Computed properties of BeZnGe2Sb4 (I-4)

This crystal was built from BeZnGe2As4 (I-4) by replacing As by Sb.

Structure relaxed by r2SCAN in a DFT program. Relaxed separately: the hybrid HSE06, PBEsol and the machine-learned potential SevenNet-l3i5.

Computing times, on virtual CPUs of a shared AMD EPYC server
Method | k-points | One run
r2SCAN | 9×9×9 | 3 min on 2 CPUs
PBEsol | 9×9×9 | 3.2 min on 1 CPU
HSE06 | 9×9×9 | 2.1 min on 16 CPUs
SevenNet-l3i5 | n/a | under 1 s on 1 CPU
One run is the wall time to compute the 8-atom cell from scratch, at fixed geometry with those k-points, plus any analysis of its bands, orbitals and charges, which differs between methods.

Spin-orbit coupling is left out of the properties listed below, though the crystal holds Sb.

data_BeZnGe2Sb4
_symmetry_space_group_name_H-M 'I-4'
_symmetry_Int_Tables_number 82
_cell_length_a 5.988
_cell_length_b 5.988
_cell_length_c 11.999
_cell_angle_alpha 90
_cell_angle_beta 90
_cell_angle_gamma 90
loop_
_atom_site_label
_atom_site_fract_x
_atom_site_fract_y
_atom_site_fract_z
Be1 0 0 0
Zn1 0.5 0 0.25
Ge1 0 0 0.5
Ge2 0 0.5 0.25
Sb1 0.2671 0.2615 0.3793

Be has 4 Sb at 2.47 Å; Zn has 4 Sb at 2.61 Å; Ge has 4 Sb at 2.65 to 2.67 Å.

Property | r2SCAN | HSE06 | PBEsol | SevenNet-l3i5
Band gap (eV) | 0.34 | 0.65 | 0.07 | n/a
Formation energy (eV/atom) | −0.018 | −0.033 | 0.052 | 0.044
Volume per atom (Å³) | 26.89 | 26.86 | 26.47 | 26.99
Bulk modulus (GPa) | n/a | n/a | n/a | 39
Harmonic-mean hole mass (m_e) | 0.10 | 0.12 | n/a | n/a
Highest TO phonon at Γ (cm⁻¹) | 469 | n/a | 477 | 378

In r2SCAN the gap is indirect; the valence edge is mainly Sb p; the conduction edge is mainly Sb p and Ge s.

At 0 K, r2SCAN finds no imaginary vibration at the zone centre.